Relaxed structures: Rb2GeF6

In Rb2GeF6, every Ge atom was replaced by Zr, Sn or Hf. Each began in the structure of Rb2GeF6, and the atoms and the lattice relaxed within its symmetry.

Rb2GeF6 (P-3m1), relaxed in PBE (VASP):
{"group": "P-3m1", "cell": {"a": 5.961, "c": 4.956}, "sites": [["F", "6i", 0.1474, 0.2948, 0.2091], ["Ge", "1a", 0, 0, 0], ["Rb", "2d", "1/3", "2/3", 0.7024]]}

Rb2GeF6 (P-3m1), relaxed in RPBE (GPAW):
{"group": "P-3m1", "cell": {"a": 6.103, "c": 5.172}, "sites": [["F", "6i", 0.1447, 0.2894, 0.2024], ["Ge", "1a", 0, 0, 0], ["Rb", "2d", "1/3", "2/3", 0.7098]]}

Rb2ZrF6 (P-3m1), relaxed in PBE (VASP):
{"group": "P-3m1", "cell": {"a": 6.25, "c": 4.929}, "sites": [["F", "6i", 0.1568, 0.3136, 0.2265], ["Rb", "2d", "1/3", "2/3", 0.6872], ["Zr", "1a", 0, 0, 0]]}

Rb2SnF6 (P-3m1), relaxed in PBE (VASP):
{"group": "P-3m1", "cell": {"a": 6.186, "c": 4.949}, "sites": [["F", "6i", 0.1567, 0.3133, 0.2233], ["Rb", "2d", "1/3", "2/3", 0.6961], ["Sn", "1a", 0, 0, 0]]}

Rb2HfF6 (P-3m1), relaxed in RPBE (GPAW):
{"group": "P-3m1", "cell": {"a": 6.381, "c": 5.131}, "sites": [["F", "6i", 0.1535, 0.3069, 0.2202], ["Hf", "1a", 0, 0, 0], ["Rb", "2d", "1/3", "2/3", 0.6836]]}

Rb2SnF6 (P-3m1), held on the lattice of Rb2GeF6, relaxed in PBE (VASP):
{"group": "P-3m1", "cell": {"a": 5.961, "c": 4.956}, "sites": [["F", "6i", 0.1611, 0.3222, 0.2248], ["Rb", "2d", "1/3", "2/3", 0.6941], ["Sn", "1a", 0, 0, 0]]}
